Relaxed structures from a DFT study of interstitial Cr in Te (P3121)

They can include metastable forms and reference structures, such as a clean host or a free molecule. Learned potentials proposed many of the starting structures, and made any amorphous part.

A periodic cell (CrTe54, charge +4), relaxed in r2SCAN+rVV10:
55
Lattice="-13.4167 0 0 -6.7084 -11.6192 0 -6.7084 3.8731 11.8911" pbc="T T T"
Te -9.532 -8.871 0.037
Te -7.258 -5.023 0.01
Te -16.175 -4.936 0.004
Te -11.768 -4.893 0.027
Te -14.034 -1.139 0.049
Cr -16.036 -10.022 0.071
Te -5.096 -1.043 0.074
Te -9.656 -0.927 0.19
Te -16.613 -8.095 1.878
Te -7.829 -7.773 2.047
Te -12.208 -7.727 2.004
Te -14.442 -3.85 2.002
Te -10.024 -3.94 2.03
Te -5.473 -3.929 1.996
Te -3.255 0.014 2.037
Te -12.337 -0.041 2.09
Te -7.929 0.264 2.056
Te -13.986 -6.694 3.928
Te -9.636 -6.726 3.946
Te -7.197 -2.881 3.927
Te -16.213 -2.803 3.97
Te -11.777 -2.824 3.958
Te -14.112 1.028 4.046
Te -5.008 1.063 3.995
Te -9.742 1.232 4.107
Te -18.781 -6.566 4.279
Te -14.031 -8.843 5.916
Te -20.617 -5.012 5.924
Te -11.846 -4.999 5.919
Te -22.971 -8.884 5.967
Te -16.215 -4.939 6.006
Te -14.059 -1.133 5.99
Te -9.645 -1.072 6.014
Te -18.433 -1.038 6.005
Te -18.633 -8.829 6.059
Te -21.024 -7.821 7.812
Te -10.037 -3.726 7.829
Te -12.254 -7.765 7.895
Te -12.259 0.015 7.95
Te -16.607 -7.803 7.957
Te -14.456 -3.875 7.97
Te -18.782 -3.825 7.958
Te -16.648 0.028 7.987
Te -7.794 0.045 7.953
Te -23.03 -6.371 9.512
Te -20.697 -2.646 9.75
Te -18.382 -6.782 9.901
Te -13.99 -6.754 9.91
Te -16.252 -2.831 9.916
Te -11.777 -2.767 9.892
Te -18.416 1.143 9.922
Te -9.538 1.104 9.932
Te -13.995 1.021 9.952
Te -20.479 -4.893 11.641
Te -25.166 -5.073 11.866

A periodic cell (CrTe54, charge +4, atomic moments summing to 2 μB), relaxed in r2SCAN+rVV10:
55
Lattice="-13.4167 0 0 -6.7084 -11.6192 0 -6.7084 3.8731 11.8911" pbc="T T T"
Te -9.571 -8.81 0.04
Te -11.811 -4.893 0.016
Te -5.09 -1.068 0.022
Te -0.665 -1.099 -0.001
Te -5.121 -8.721 0.056
Cr -16.074 -9.855 0.516
Te -7.845 -7.731 2.033
Te -16.741 -7.633 2.047
Te -5.504 -3.91 1.968
Te -14.466 -3.84 1.994
Te -10.028 -3.846 1.994
Te -12.324 -0.021 2.01
Te -7.757 0.011 2.03
Te -3.296 0.01 2.003
Te -12.173 -7.65 2.064
Te -14.04 -6.688 3.95
Te -7.229 -2.897 3.939
Te -9.583 -6.711 4.001
Te -16.24 -2.795 3.956
Te -11.768 -2.819 3.961
Te -14.049 1.041 3.979
Te -9.557 0.962 4.033
Te -5.037 1.077 3.976
Te -18.647 -6.621 4.126
Te -14.056 -8.846 5.943
Te -20.659 -5.001 5.937
Te -22.93 -8.846 5.999
Te -18.566 -8.823 6.01
Te -11.839 -4.971 5.956
Te -16.261 -4.917 5.978
Te -14.067 -1.103 5.95
Te -9.563 -1.141 5.959
Te -18.493 -1.039 5.965
Te -20.954 -7.814 7.862
Te -16.653 -7.769 7.925
Te -12.303 -7.762 7.903
Te -14.497 -3.85 7.944
Te -10.031 -3.933 7.918
Te -18.859 -3.833 7.917
Te -12.237 -0.04 7.915
Te -7.737 0.007 7.927
Te -16.692 0.033 7.952
Te -22.953 -6.804 9.775
Te -20.698 -2.658 9.765
Te -18.418 -6.737 9.874
Te -14.017 -6.712 9.896
Te -16.254 -2.813 9.916
Te -11.714 -2.784 9.861
Te -13.951 0.996 9.899
Te -18.484 1.087 9.888
Te -9.511 1.056 9.897
Te -20.445 -4.788 11.76
Te -14.008 -1.118 11.888
Te -22.925 -1.043 11.866
Te -16.345 2.786 11.889

A periodic cell (CrTe54, charge +2, atomic moments summing to 3.3 μB), relaxed in r2SCAN+rVV10:
55
Lattice="-13.4167 0 0 -6.7084 -11.6192 0 -6.7084 3.8731 11.8911" pbc="T T T"
Te -9.563 -8.811 0.039
Te -7.303 -4.969 0.005
Te -11.781 -4.894 0.013
Te -9.627 -1.107 0.011
Te -5.075 -1.073 0.03
Te -0.664 -1.116 0.005
Te -5.174 -8.747 0.053
Cr -16.078 -9.801 0.473
Te -7.84 -7.732 2.048
Te -16.773 -7.613 2.018
Te -14.463 -3.855 1.993
Te -5.493 -3.897 1.974
Te -10.023 -3.846 2.01
Te -12.332 -0.027 2.01
Te -7.778 0.015 2.032
Te -3.274 0.002 2.008
Te -12.121 -7.643 2.078
Te -14.018 -6.693 3.927
Te -7.231 -2.88 3.93
Te -16.235 -2.829 3.943
Te -9.577 -6.708 4.01
Te -11.793 -2.815 3.951
Te -14.061 1.021 3.972
Te -9.563 0.98 4.011
Te -5.017 1.056 3.972
Te -18.642 -6.629 4.122
Te -14.05 -8.843 5.921
Te -22.929 -8.833 6.008
Te -18.582 -8.821 6.005
Te -20.644 -4.97 5.952
Te -11.844 -4.956 5.952
Te -16.244 -4.941 5.973
Te -18.463 -1.052 5.964
Te -14.059 -1.103 5.967
Te -9.571 -1.114 5.964
Te -20.999 -7.785 7.901
Te -16.675 -7.785 7.925
Te -12.321 -7.768 7.897
Te -10.049 -3.902 7.914
Te -18.817 -3.822 7.927
Te -12.244 -0.022 7.937
Te -7.745 0.012 7.923
Te -14.479 -3.864 7.95
Te -16.683 0.027 7.955
Te -23.002 -6.815 9.776
Te -20.651 -2.686 9.766
Te -18.403 -6.742 9.882
Te -14.039 -6.733 9.889
Te -16.25 -2.823 9.898
Te -11.749 -2.796 9.864
Te -13.979 1.011 9.905
Te -9.523 1.046 9.88
Te -18.483 1.068 9.881
Te -20.407 -4.765 11.781
Te -22.936 -1.047 11.868

A periodic cell (CrTe54, atomic moments summing to 3.3 μB), relaxed in r2SCAN+rVV10:
55
Lattice="-13.4167 0 0 -6.7084 -11.6192 0 -6.7084 3.8731 11.8911" pbc="T T T"
Te -9.534 -8.836 0.032
Te -16.25 -4.912 0.004
Te -7.31 -4.908 0.015
Te -14.001 -1.088 0.043
Te -5.089 -1.033 0.043
Te -11.771 -4.972 0.059
Te -9.588 -1.18 0.147
Cr -16.038 -10.16 0.223
Te -16.698 -7.765 2.007
Te -7.751 -7.78 2.009
Te -14.471 -3.867 2.003
Te -5.528 -3.869 2
Te -12.192 -0.042 2.035
Te -3.255 0.012 2.022
Te -12.135 -7.71 2.088
Te -9.998 -4.026 2.074
Te -7.876 0.054 2.125
Te -18.489 -6.71 3.979
Te -13.964 -6.712 3.98
Te -9.53 -6.73 3.959
Te -11.765 -2.869 3.956
Te -7.264 -2.892 3.983
Te -16.225 -2.831 3.958
Te -14.007 1.034 3.954
Te -4.997 1.068 3.983
Te -9.666 1.093 4.06
Te -22.957 -8.872 5.967
Te -18.552 -8.854 5.981
Te -14.075 -8.867 5.96
Te -20.703 -4.995 5.976
Te -16.267 -4.977 5.971
Te -11.805 -4.956 5.97
Te -18.477 -1.058 5.981
Te -14.038 -1.068 5.963
Te -9.632 -1.086 6.01
Te -21.142 -7.757 7.905
Te -16.694 -7.778 7.937
Te -12.253 -7.796 7.919
Te -14.492 -3.875 7.945
Te -18.906 -3.84 7.915
Te -10.037 -3.635 7.851
Te -12.278 0.097 7.944
Te -16.712 0.01 7.976
Te -7.792 0.042 7.957
Te -23.089 -6.499 9.502
Te -20.683 -2.685 9.788
Te -11.77 -2.649 9.797
Te -18.435 -6.719 9.891
Te -13.978 -6.743 9.9
Te -16.234 -2.842 9.903
Te -18.476 1.039 9.919
Te -14.047 1.134 9.916
Te -9.544 1.101 9.92
Te -20.524 -4.784 11.795
Te -11.749 -4.885 11.863

A periodic cell (CrTe54, charge +1, atomic moments summing to 4 μB), relaxed in r2SCAN+rVV10:
55
Lattice="-13.4167 0 0 -6.7084 -11.6192 0 -6.7084 3.8731 11.8911" pbc="T T T"
Te -9.578 -8.816 0.004
Te -11.802 -4.967 0.014
Te -5.056 -1.068 0.008
Cr -16.448 -10.142 0.937
Te -12.24 -7.734 2.02
Te -7.823 -7.732 2.002
Te -16.748 -7.551 2.024
Te -10.003 -3.901 1.997
Te -5.527 -3.878 1.989
Te -14.452 -3.818 1.984
Te -12.246 0.043 1.994
Te -3.273 0.015 1.987
Te -7.699 -0.053 2.075
Te -16.222 -2.792 3.932
Te -18.555 -6.652 4.011
Te -14.009 -6.683 3.951
Te -9.578 -6.72 3.954
Te -7.287 -2.904 3.965
Te -11.742 -2.839 3.955
Te -9.483 1.017 4.032
Te -5.03 1.032 3.956
Te -14.005 1.097 3.958
Te -22.978 -8.858 5.942
Te -18.471 -8.807 5.948
Te -14.014 -1.037 5.937
Te -14.012 -8.792 5.961
Te -20.739 -4.997 5.979
Te -16.256 -4.903 5.955
Te -11.794 -4.933 5.952
Te -18.49 -1.089 5.957
Te -9.53 -1.095 6.003
Te -21.112 -7.805 7.867
Te -16.666 -7.711 7.93
Te -12.219 -7.722 7.931
Te -18.938 -3.869 7.937
Te -9.979 -3.869 7.923
Te -14.478 -3.836 7.928
Te -16.7 -0.018 7.933
Te -12.201 0.018 7.905
Te -7.716 0.021 7.947
Te -22.924 -6.803 9.822
Te -11.722 -2.709 9.805
Te -18.451 -6.723 9.872
Te -13.991 -6.669 9.875
Te -20.714 -2.806 9.854
Te -16.247 -2.824 9.884
Te -18.464 1.008 9.885
Te -13.955 1.03 9.867
Te -9.491 1.111 9.873
Te -11.882 -4.783 11.848
Te -20.709 -4.925 11.881
Te -14.011 -1.07 11.885
Te -9.517 -0.973 11.868
Te -16.255 2.705 11.853
Te -7.302 2.842 11.871

A periodic cell (CrTe54, charge +3, atomic moments summing to 2.7 μB), relaxed in r2SCAN+rVV10:
55
Lattice="-13.4167 0 0 -6.7084 -11.6192 0 -6.7084 3.8731 11.8911" pbc="T T T"
Te -9.573 -8.802 0.036
Te -7.293 -5 0.009
Te -11.808 -4.88 0.014
Te -5.091 -1.069 0.028
Te -0.69 -1.127 0.007
Te -9.638 -0.987 0.006
Te -18.547 -8.788 0.08
Cr -16.008 -9.805 0.448
Te -16.746 -7.659 2.042
Te -7.852 -7.724 2.048
Te -14.462 -3.859 2
Te -5.466 -3.922 1.966
Te -10.048 -3.83 1.992
Te -12.354 -0.051 2.025
Te -3.304 0.008 2.006
Te -7.759 0.062 2.044
Te -12.126 -7.632 2.071
Te -14.032 -6.685 3.916
Te -7.203 -2.901 3.918
Te -9.591 -6.69 3.998
Te -16.242 -2.836 3.951
Te -11.801 -2.827 3.963
Te -14.074 1.01 3.991
Te -9.572 0.983 4.037
Te -5.04 1.089 3.971
Te -18.658 -6.626 4.149
Te -14.051 -8.836 5.93
Te -20.625 -4.979 5.929
Te -22.939 -8.821 5.994
Te -18.573 -8.836 6.019
Te -11.877 -4.984 5.96
Te -16.243 -4.947 5.983
Te -14.072 -1.12 5.966
Te -9.568 -1.122 5.958
Te -18.483 -1.031 5.966
Te -20.956 -7.799 7.856
Te -16.653 -7.792 7.931
Te -12.322 -7.76 7.909
Te -10.06 -3.944 7.916
Te -18.801 -3.807 7.923
Te -12.242 -0.044 7.931
Te -7.736 0.014 7.929
Te -14.486 -3.863 7.956
Te -16.708 0.048 7.953
Te -22.939 -6.746 9.726
Te -20.672 -2.654 9.728
Te -18.402 -6.747 9.872
Te -14.048 -6.734 9.893
Te -16.266 -2.812 9.898
Te -11.741 -2.83 9.894
Te -13.963 0.985 9.917
Te -9.526 1.019 9.899
Te -18.501 1.1 9.889
Te -20.377 -4.752 11.745
Te -22.925 -1.085 11.876

A periodic cell (CrTe54, charge +3, atomic moments summing to 2.7 μB), relaxed in r2SCAN+rVV10:
55
Lattice="-13.4167 0 0 -6.7084 -11.6192 0 -6.7084 3.8731 11.8911" pbc="T T T"
Te -9.527 -8.769 0.017
Te -16.277 -4.973 0.005
Te -11.76 -4.888 0.011
Te -9.501 -1.075 0.032
Te -5.128 -1.044 0.053
Te -16.732 -7.772 1.942
Te -12.293 0.015 1.94
Te -7.544 -0.043 1.912
Te -12.112 -7.666 1.969
Te -7.763 -7.697 1.983
Te -5.503 -3.874 1.964
Te -14.442 -3.83 1.97
Te -9.969 -3.816 1.994
Te -3.223 0.012 1.974
Te -13.965 -6.51 3.789
Te -9.538 0.944 3.807
Te -9.54 -6.662 3.935
Te -18.412 -6.631 3.892
Te -7.24 -2.859 3.949
Te -16.219 -2.79 3.938
Te -11.774 -2.774 3.932
Te -4.984 1.035 3.921
Te -14.011 1.065 3.92
Te -13.71 -8.616 5.803
Te -20.693 -4.968 5.935
Te -16.191 -4.888 5.913
Te -14.06 -1.065 5.926
Te -9.647 -1.071 5.924
Te -9.556 -8.781 5.96
Te -18.539 -8.701 5.979
Te -11.801 -4.879 5.951
Te -18.486 -1.037 5.961
Cr -9.351 1.811 6.418
Te -18.883 -3.881 7.903
Te -14.443 -3.803 7.933
Te -10.027 -3.819 7.924
Te -16.697 0.043 7.94
Te -12.305 0.002 7.946
Te -21.253 -7.707 7.971
Te -16.74 -7.598 7.965
Te -12.142 -7.615 8.008
Te -7.786 0.057 7.961
Te -22.994 -6.69 9.929
Te -14.028 -6.655 9.863
Te -20.626 -2.888 9.864
Te -16.23 -2.781 9.881
Te -11.774 -2.789 9.891
Te -18.443 1.099 9.91
Te -14.034 1.063 9.901
Te -9.572 0.999 9.971
Te -18.619 -6.608 10.052
Te -20.625 -4.967 11.872
Te -11.842 -4.945 11.883
Te -14.038 -1.075 11.884
Te -7.338 2.814 11.866

A periodic cell (CrTe54, charge +3, atomic moments summing to 2.7 μB), relaxed in r2SCAN+rVV10:
55
Lattice="-13.4167 0 0 -6.7084 -11.6192 0 -6.7084 3.8731 11.8911" pbc="T T T"
Te -9.331 -8.753 0.036
Te -5.138 -8.767 0.04
Te -11.817 -5.028 0.043
Te -2.892 -4.871 0.014
Te -14.021 -1.064 0.038
Te -9.572 -1.078 0.026
Te -13.923 -8.693 0.094
Te -7.253 -4.771 0.058
Te -5.052 -0.939 0.066
Te -16.782 -7.692 1.992
Te -9.938 -3.885 2.043
Te -14.521 -3.821 2
Te -5.483 -3.718 2.006
Te -12.217 0.031 2.006
Te -7.807 0.01 2.007
Te -3.263 0.125 2.002
Te -7.668 -7.578 2.114
Te -12.264 -7.64 2.184
Te -11.754 -2.793 3.933
Te -7.355 -2.769 3.935
Te -16.226 -2.719 3.949
Te -18.517 -6.664 3.958
Te -14.094 -6.601 4.043
Te -9.532 -6.613 4.019
Te -13.962 1.09 3.972
Te -9.558 1.061 3.966
Te -5.067 1.122 3.959
Te -7.413 -4.955 5.888
Te -16.284 -4.862 5.938
Te -9.614 -1.047 5.949
Te -5.088 -1.006 5.936
Te -22.979 -8.794 5.979
Te -18.459 -8.779 5.995
Te -14.07 -8.79 6.019
Te -11.835 -4.905 5.965
Te -13.973 -1.001 5.952
Te -14.344 -3.931 7.808
Te -19.007 -3.749 7.836
Te -21.232 -7.702 7.938
Te -16.598 -7.67 7.87
Te -16.677 -0.003 7.924
Te -7.81 0.058 7.936
Te -12.197 -7.78 7.963
Te -10.069 -3.826 7.954
Te -12.2 0.089 7.954
Te -18.466 -6.645 9.832
Te -20.77 -2.677 9.809
Te -22.94 -6.691 9.931
Te -13.965 -6.747 9.89
Te -15.96 -2.764 9.861
Te -11.803 -2.776 9.901
Te -18.443 0.939 9.894
Te -13.987 1.147 9.885
Te -9.545 1.115 9.915
Cr -18.318 -3.917 10.694

A periodic cell (CrTe54, charge +2, atomic moments summing to 3.3 μB), relaxed in r2SCAN+rVV10:
55
Lattice="-13.4167 0 0 -6.7084 -11.6192 0 -6.7084 3.8731 11.8911" pbc="T T T"
Te -9.558 -8.79 0.014
Te -13.992 -8.71 0.019
Te -7.332 -4.928 0.027
Te -2.893 -4.917 0.006
Te -5.065 -1.018 0.015
Te -12.477 0.142 1.892
Te -16.718 -7.676 1.99
Te -12.21 -7.66 2
Te -7.761 -7.716 1.998
Te -10.043 -3.955 1.999
Te -14.545 -3.823 1.968
Te -5.542 -3.842 1.991
Te -3.291 0.045 2.003
Te -7.597 0.063 1.985
Cr -10.146 -1.196 2.528
Te -18.483 -6.643 3.935
Te -16.267 -2.783 3.947
Te -9.48 -6.73 3.995
Te -13.985 -6.635 3.953
Te -11.872 -2.926 3.964
Te -7.278 -2.813 3.979
Te -14.087 1.105 4.033
Te -9.498 1.081 3.987
Te -5.026 1.089 3.97
Te -14.03 -1.06 5.949
Te -22.929 -8.814 5.99
Te -18.509 -8.751 5.956
Te -13.981 -8.727 5.969
Te -20.712 -4.912 5.991
Te -16.29 -4.905 5.954
Te -18.477 -1.022 5.982
Te -9.468 -0.99 6.036
Te -11.761 -5.005 6.061
Te -16.714 -7.689 7.93
Te -18.901 -3.815 7.943
Te -14.495 -3.839 7.94
Te -12.217 0.024 7.899
Te -21.135 -7.676 7.951
Te -12.243 -7.664 7.96
Te -9.964 -3.831 7.971
Te -16.658 0.028 7.953
Te -7.687 0.086 7.981
Te -22.938 -6.512 9.823
Te -18.467 -6.648 9.886
Te -14.06 -6.647 9.886
Te -20.685 -2.76 9.888
Te -16.235 -2.8 9.896
Te -11.779 -2.774 9.896
Te -13.951 1.03 9.874
Te -18.415 1.09 9.911
Te -9.538 1.091 9.895
Te -18.573 -1.053 11.844
Te -7.457 2.775 11.799
Te -16.059 2.902 11.787
Te -11.801 -4.853 11.881

A periodic cell (CrTe54, charge +1, atomic moments summing to 4 μB), relaxed in r2SCAN+rVV10:
55
Lattice="-13.4167 0 0 -6.7084 -11.6192 0 -6.7084 3.8731 11.8911" pbc="T T T"
Te -13.99 -8.798 0.015
Te -9.547 -8.807 0.002
Te -16.266 -4.96 0.02
Te -11.759 -4.981 0.012
Te -7.296 -4.933 0.016
Te -5.098 -1.068 0.007
Te -9.544 -1.049 0.007
Te -12.253 0.061 1.837
Te -9.905 -3.917 1.926
Te -7.694 -0.031 1.947
Te -16.671 -7.705 1.988
Te -12.2 -7.736 2.003
Te -7.747 -7.711 1.967
Te -14.477 -3.872 1.98
Te -5.493 -3.875 1.997
Te -3.324 -0.007 1.982
Te -18.452 -6.684 3.933
Te -9.506 -6.711 3.943
Te -11.741 -3.046 3.892
Te -7.268 -2.858 3.939
Te -5.06 1.031 3.95
Te -14.013 1.115 3.858
Te -9.398 1.065 3.93
Te -13.965 -6.707 3.961
Te -16.215 -2.845 3.954
Cr -11.725 -0.337 4.592
Te -22.967 -8.804 5.961
Te -18.482 -8.786 5.959
Te -13.975 -8.789 6.002
Te -20.722 -4.955 5.962
Te -16.25 -4.957 5.961
Te -11.766 -5.049 6.026
Te -18.516 -1.074 5.969
Te -9.432 -1.108 6.023
Te -13.987 -1.037 6.024
Te -21.179 -7.733 7.937
Te -18.931 -3.87 7.938
Te -14.466 -3.899 7.947
Te -9.97 -3.868 7.946
Te -16.741 0.015 7.945
Te -16.702 -7.729 7.951
Te -12.191 -7.723 7.97
Te -12.218 0.058 8.017
Te -7.682 0.08 8.033
Te -22.925 -6.668 9.893
Te -18.47 -6.686 9.889
Te -14.012 -6.698 9.89
Te -20.683 -2.826 9.899
Te -16.223 -2.837 9.885
Te -11.746 -2.804 9.877
Te -18.469 1.035 9.917
Te -14.013 1.082 9.926
Te -9.516 1.067 9.918
Te -7.387 2.752 11.828
Te -11.761 -4.89 11.88

A periodic cell (CrTe54, charge +1, atomic moments summing to 4 μB), relaxed in r2SCAN+rVV10:
55
Lattice="-13.4167 0 0 -6.7084 -11.6192 0 -6.7084 3.8731 11.8911" pbc="T T T"
Te -18.486 -8.839 0.046
Te -14.008 -8.829 0.011
Te -9.537 -8.799 0
Te -16.249 -4.928 0.008
Te -7.285 -4.947 0.014
Te -14.031 -1.066 0.007
Te -9.534 -1.122 0.034
Te -5.062 -1.045 0.012
Te -9.916 -3.938 1.918
Te -16.67 -7.723 1.994
Te -12.219 -7.749 1.987
Te -7.727 -7.734 1.972
Te -14.458 -3.859 1.98
Te -5.467 -3.854 1.989
Te -12.219 -0.003 1.977
Te -7.728 0.013 1.984
Te -3.289 0.029 1.988
Te -13.996 -6.721 3.93
Te -9.481 -6.714 3.931
Te -18.435 -6.647 3.934
Te -11.748 -2.928 3.864
Te -7.255 -2.857 3.924
Te -16.228 -2.813 3.931
Te -13.955 1.143 3.876
Te -9.508 1.103 3.887
Te -5.057 1.051 3.939
Te -22.946 -8.813 5.945
Te -18.453 -8.737 5.928
Te -11.8 -5.028 5.91
Te -16.243 -4.916 5.938
Te -9.445 -0.994 5.915
Te -14.103 -0.93 5.918
Te -14.02 -8.817 5.955
Te -20.699 -4.941 5.955
Te -18.509 -1.066 5.957
Cr -11.848 -2.305 6.742
Te -21.162 -7.755 7.939
Te -12.236 -7.762 7.944
Te -16.674 -7.698 7.934
Te -18.919 -3.86 7.937
Te -14.473 -3.835 7.943
Te -9.957 -3.914 8.011
Te -16.753 0.014 7.957
Te -7.716 0.041 7.979
Te -12.247 0.19 7.984
Te -22.922 -6.779 9.912
Te -18.45 -6.677 9.881
Te -13.979 -6.708 9.897
Te -20.673 -2.838 9.904
Te -16.231 -2.802 9.905
Te -18.5 1.027 9.909
Te -9.52 1.065 9.895
Te -11.744 -2.86 9.97
Te -14.064 1.079 9.973
Te -18.49 -1.116 11.89

A periodic cell (CrTe54, atomic moments summing to 3.3 μB), relaxed in r2SCAN+rVV10:
55
Lattice="-13.4167 0 0 -6.7084 -11.6192 0 -6.7084 3.8731 11.8911" pbc="T T T"
Te -18.477 -8.778 0.005
Te -9.557 -8.758 0
Te -7.311 -4.92 0.018
Te -2.878 -4.886 0.039
Te -14.03 -1.038 0.028
Te -5.086 -0.995 0.016
Te -11.769 -4.992 0.084
Te -9.599 -1.223 0.118
Te -14.032 -8.889 0.16
Te -16.675 -7.718 1.987
Te -7.751 -7.725 1.98
Te -10.001 -3.897 2.047
Te -14.478 -3.844 1.99
Te -5.499 -3.798 1.972
Te -12.221 0.014 2
Te -7.798 -0.006 1.997
Te -3.292 0.062 1.991
Te -12.23 -7.728 2.059
Te -18.449 -6.692 3.921
Te -9.559 -6.713 3.908
Te -16.225 -2.803 3.948
Te -7.293 -2.687 3.866
Te -13.99 1.058 3.949
Te -9.548 1.084 3.948
Te -5.084 1.085 3.933
Te -14.027 -6.688 3.999
Te -11.801 -2.849 3.959
Te -7.347 -4.974 5.719
Te -9.695 -8.879 5.892
Te -11.899 -5.014 5.908
Te -16.239 -4.922 5.947
Te -5.137 -1.047 5.939
Te -18.502 -8.787 5.965
Te -14.075 -8.833 6.012
Te -14.03 -1.046 5.962
Te -9.566 -1.015 5.954
Te -18.927 -3.787 7.85
Te -10.171 -3.72 7.845
Te -21.261 -7.801 7.885
Te -14.468 -3.829 7.943
Te -16.771 0.047 7.93
Te -12.246 0.05 7.948
Te -16.735 -7.688 7.952
Te -12.26 -7.724 7.955
Te -7.783 0.049 7.963
Cr -21.238 -5.036 8.443
Te -22.971 -6.721 9.884
Te -14.01 -6.672 9.905
Te -18.507 -6.618 9.894
Te -16.205 -2.771 9.898
Te -11.824 -2.756 9.947
Te -18.481 1.036 9.925
Te -14.003 1.057 9.92
Te -9.544 1.093 9.898
Te -20.68 -2.867 9.993

A periodic cell (CrTe54, atomic moments summing to 3.3 μB), relaxed in r2SCAN+rVV10:
55
Lattice="-13.4167 0 0 -6.7084 -11.6192 0 -6.7084 3.8731 11.8911" pbc="T T T"
Te -14.02 -8.769 0.003
Te -9.52 -8.795 0.013
Te -7.24 -4.928 0.009
Te -13.935 -1.087 0.046
Te -9.487 -1.098 0.003
Te -5.077 -1.036 0.028
Te -18.455 -8.92 0.075
Te -16.209 -4.996 0.149
Te -16.65 -7.759 2.016
Te -12.23 -7.712 1.959
Te -7.703 -7.749 1.989
Te -9.966 -3.898 1.975
Te -5.448 -3.854 1.997
Te -12.139 -0.015 2.027
Te -7.684 0.04 1.975
Te -3.249 0.015 1.98
Te -14.405 -3.851 2.068
Te -14.03 -6.729 3.918
Te -9.475 -6.732 3.935
Te -11.814 -2.936 3.902
Te -7.26 -2.809 3.912
Te -13.941 0.996 3.948
Te -4.991 1.049 3.94
Te -9.477 1.077 3.904
Te -18.44 -6.709 3.95
Te -16.223 -2.821 3.999
Te -9.594 -1.219 5.728
Te -14.068 -8.861 5.921
Te -11.947 -5.091 5.851
Te -20.719 -4.918 5.94
Te -14.02 -1.143 5.914
Te -18.444 -1.047 5.947
Te -22.923 -8.828 5.952
Te -18.455 -8.806 5.953
Te -16.294 -4.962 5.998
Te -10.054 -4.003 7.842
Te -21.132 -7.737 7.933
Te -12.251 -7.729 7.906
Te -14.485 -3.874 7.943
Te -18.992 -3.8 7.93
Te -16.624 0.032 7.945
Te -12.227 0.037 7.876
Te -7.608 0.156 7.923
Te -16.695 -7.721 7.961
Cr -9.782 -1.274 8.455
Te -22.888 -6.739 9.901
Te -18.457 -6.676 9.892
Te -13.965 -6.734 9.902
Te -11.738 -2.918 9.881
Te -16.215 -2.812 9.899
Te -20.764 -2.714 9.865
Te -18.319 1.123 9.908
Te -13.949 1.055 9.925
Te -9.441 0.989 9.995
Te -18.47 -1.019 11.875

A periodic cell (CrTe117, charge +2, atomic moments summing to 3.3 μB), relaxed in r2SCAN+rVV10:
118
Lattice="11.1806 11.6192 5.9455 -11.1806 11.6192 -5.9455 -6.7084 11.6192 11.8911" pbc="T T T"
Te -10.068 11.633 -3.933
Te -5.058 8.741 -1.959
Te -5.071 16.518 -1.955
Te -7.361 12.648 -1.9
Te -9.684 16.56 -1.81
Te -5.057 6.696 0.028
Te -0.587 6.712 -0.002
Te -7.313 10.576 0.037
Te -2.829 10.57 0.013
Te -5.075 14.447 0.025
Te -0.601 14.445 0.023
Te -11.744 18.31 -0.016
Te -7.304 18.333 0.013
Te -2.84 18.347 0.011
Te -0.619 22.199 0.003
Te -9.586 14.46 0.074
Te -1.132 3.893 2.036
Te 3.394 4.04 2.001
Te 1.2 7.736 1.972
Te -3.274 7.755 2
Te -5.52 11.62 2.001
Te -1.029 11.605 1.985
Te 3.435 11.613 1.988
Te -12.258 15.502 2.011
Te -7.76 15.496 2.019
Te -3.291 15.495 1.988
Te 1.191 15.492 1.991
Te -9.938 19.34 1.993
Te -14.456 19.365 1.994
Te -5.502 19.352 1.988
Te -1.056 19.373 1.996
Te 3.424 19.376 2.005
Te -3.291 23.231 1.98
Te -0.575 8.791 3.936
Te -2.901 4.941 4.001
Te -5.058 8.804 3.978
Te 3.884 8.767 3.961
Te 6.12 12.65 3.968
Te -7.323 12.659 3.966
Te -2.806 12.657 3.97
Te 1.643 12.67 3.958
Te -9.55 16.52 3.995
Te -5.078 16.522 3.97
Te -0.604 16.548 3.957
Te 3.876 16.518 3.977
Te -11.737 20.356 3.967
Te -7.299 20.383 3.973
Te -2.852 20.41 3.965
Te 1.632 20.423 3.976
Te -5.078 24.271 3.962
Te -0.654 24.297 3.985
Te -2.742 10.603 5.948
Te 6.123 10.572 5.939
Te -5.082 14.438 5.938
Te -0.571 14.487 5.932
Te 3.884 14.451 5.95
Te -2.854 18.323 5.931
Te 1.645 18.346 5.941
Te -14.077 22.149 5.942
Te -0.61 22.219 5.948
Te 1.636 10.588 5.955
Te -9.554 14.444 5.962
Te 8.333 14.465 5.958
Te -11.768 18.318 5.961
Te -7.312 18.317 5.956
Te -9.535 22.225 5.958
Te -5.076 22.215 5.952
Te -7.274 26.107 5.964
Te -2.871 26.094 5.976
Cr -13.817 25.103 6.37
Te -0.838 11.588 7.844
Te -5.59 11.585 7.894
Te 3.487 11.585 7.914
Te -7.77 15.49 7.93
Te -3.281 15.482 7.898
Te 1.227 15.547 7.874
Te 5.656 15.499 7.933
Te -9.979 19.359 7.94
Te -5.52 19.363 7.933
Te -1.06 19.375 7.907
Te 3.423 19.382 7.926
Te -7.751 23.243 7.942
Te 1.173 23.25 7.934
Te -3.291 23.256 7.933
Te -5.504 27.128 7.95
Te -12.29 23.288 7.969
Te -9.863 27.212 8.04
Te -2.857 12.52 9.773
Te -5.045 16.604 9.83
Te -0.557 16.703 9.794
Te 1.721 12.636 9.885
Te -7.315 12.654 9.91
Te -9.543 16.524 9.914
Te 3.878 16.545 9.919
Te -7.304 20.402 9.92
Te -2.839 20.448 9.895
Te 1.628 20.427 9.899
Te -9.533 24.259 9.932
Te -5.076 24.283 9.919
Te -0.611 24.293 9.92
Te -7.315 28.148 9.941
Te -2.853 28.158 9.947
Te -5.07 32.01 9.931
Te -0.259 14.637 11.767
Te -5.125 14.58 11.902
Te -2.8 18.381 11.867
Te 1.653 18.38 11.888
Te 6.116 18.356 11.902
Te -5.056 22.208 11.893
Te -0.607 22.217 11.891
Te 3.827 22.184 11.863
Te -2.833 26.076 11.91
Te -5.071 29.957 11.916
Te -1.024 19.383 13.868
Te 3.432 19.381 13.877
Te 1.185 23.236 13.872
Te -1.043 27.105 13.889
Te 1.64 20.412 15.864
